Relaxed structures: Ca2MnNi3As4

In Ca2MnNi3As4, one As atom in 12 (site 1 of 3) was replaced by P or Bi. All runs used one cell of 30 atoms, in which the atoms and the lattice relaxed.

Ca2MnNi3As4 (C222), spin-polarized, relaxed in PBEsol:
{"group": "C222", "cell": {"a": 5.763, "b": 5.781, "c": 9.749}, "sites": [["As", "2c", 0, 0.5, 0.5], ["As", "2d", 0, 0, 0.5], ["As", "4k", 0.25, 0.25, 0.1379], ["Ca", "4k", 0.25, 0.25, 0.7436], ["Mn", "2a", 0, 0, 0], ["Ni", "2b", 0, 0.5, 0], ["Ni", "4k", 0.25, 0.25, 0.3783]]}

P substituting for As (site 1 of 3) in Ca2MnNi3As4 (C222), 1 in 12, spin-polarized, relaxed in PBEsol:
{"group": "C222", "cell": {"a": 5.754, "b": 17.289, "c": 9.714}, "sites": [["As", "2c", 0, 0.5, 0.5], ["As", "4h", 0, 0.1669, 0.5], ["As", "4h", 0, 0.3349, 0.5], ["As", "4k", 0.25, 0.25, 0.1377], ["As", "8l", 0.249, 0.0829, 0.86], ["Ca", "4k", 0.25, 0.25, 0.7425], ["Ca", "8l", 0.2498, 0.0829, 0.2587], ["Mn", "2b", 0, 0.5, 0], ["Mn", "4g", 0, 0.1661, 0], ["Ni", "2a", 0, 0, 0], ["Ni", "4g", 0, 0.334, 0], ["Ni", "4k", 0.25, 0.25, 0.3782], ["Ni", "8l", 0.2393, 0.0798, 0.6172], ["P", "2d", 0, 0, 0.5]]}

Bi substituting for As (site 1 of 3) in Ca2MnNi3As4 (C222), 1 in 12, spin-polarized, relaxed in PBEsol:
{"group": "C222", "cell": {"a": 5.828, "b": 17.499, "c": 9.829}, "sites": [["As", "2c", 0, 0.5, 0.5], ["As", "4h", 0, 0.1685, 0.5], ["As", "4h", 0, 0.3313, 0.5], ["As", "4k", 0.25, 0.25, 0.1381], ["As", "8l", 0.2496, 0.4159, 0.8662], ["Bi", "2d", 0, 0, 0.5], ["Ca", "4k", 0.25, 0.25, 0.7456], ["Ca", "8l", 0.2463, 0.4145, 0.2486], ["Mn", "2b", 0, 0.5, 0], ["Mn", "4g", 0, 0.1681, 0], ["Ni", "2a", 0, 0, 0], ["Ni", "4g", 0, 0.3319, 0], ["Ni", "4k", 0.25, 0.25, 0.3782], ["Ni", "8l", 0.2327, 0.4103, 0.6298]]}
